BaCaAg4Sn4 (Cmmm)

BaCaAg4Sn4 was modelled from BaAg2Sn2 (I4/mmm) by replacing 50% of the Ba by Ca in an ordered pattern.

Our DFT code relaxed the cell in r2SCAN, with our DFT code's soft PAW datasets, plane waves to 500 eV, Gaussian smearing of 0.1 eV. A copy was also relaxed with PBEsol (our DFT code), the machine-learned potential MACE-MPA-0 and vdW-DF2 (VASP).

Computing times, on virtual CPUs of a shared AMD EPYC server
Method | k-points | One run
r2SCAN (our DFT code) | 8×8×7 | 1.7 min on 2 CPUs
PBEsol (our DFT code) | 8×8×7 | 1.8 min on 1 CPU
vdW-DF2 (VASP) | 8×8×7 | not given
r2SCAN+SOC (our DFT code) | 8×8×7 | 80 s on 6 CPUs
HSE06 (our DFT code) | 8×8×7 | 51 s on 16 CPUs
HSE12s (our DFT code) | 8×8×7 | 63 s on 16 CPUs
MACE-MPA-0 | n/a | under 1 s on 1 CPU
One run is the wall time to compute the 10-atom cell from scratch, at fixed geometry with those k-points, plus any analysis of its bands, orbitals and charges, which differs between methods.

vdW-DF2 is the second nonlocal van der Waals functional, made for molecules. The density of states is a broadened average over interpolated bands, and can be 20% or more from the value at the Fermi level itself.

The crystal is orthorhombic (Cmmm). Its primitive cell in fractional coordinates:
a, b, c = 6.695, 6.695, 6.666 Å; α, β, γ = 90°, 90°, 60°
Ag 0 0.5 0.2461
Ag 0.5 0 0.7539
Ag 0.5 0 0.2461
Ag 0 0.5 0.7539
Sn 0.8772 0.8772 0.5
Sn 0.3785 0.3785 0
Sn 0.6215 0.6215 0
Sn 0.1228 0.1228 0.5
Ca 0 0 0
Ba 0.5 0.5 0.5

Property | Method and value
Formation energy (eV/atom) | r2SCAN gives −0.355, PBEsol gives −0.376, MACE-MPA-0 gives −0.343, vdW-DF2 gives −0.277
Volume per atom (Å³) | r2SCAN gives 25.88, PBEsol gives 25.02, MACE-MPA-0 gives 26.43, vdW-DF2 gives 29.53
Density of states within 0.4 eV of E_F (states/eV per atom) | r2SCAN gives 0.35, PBEsol gives 0.36, vdW-DF2 gives 0.44

It has no band gap in r2SCAN. It has none in HSE06 or HSE12s either.

At 0 K, r2SCAN finds a vibration that is very soft or unstable. Its r2SCAN energy of mixing from BaAg2Sn2 and CaAg2Sn2 in the I4/mmm structure is +12 meV/atom.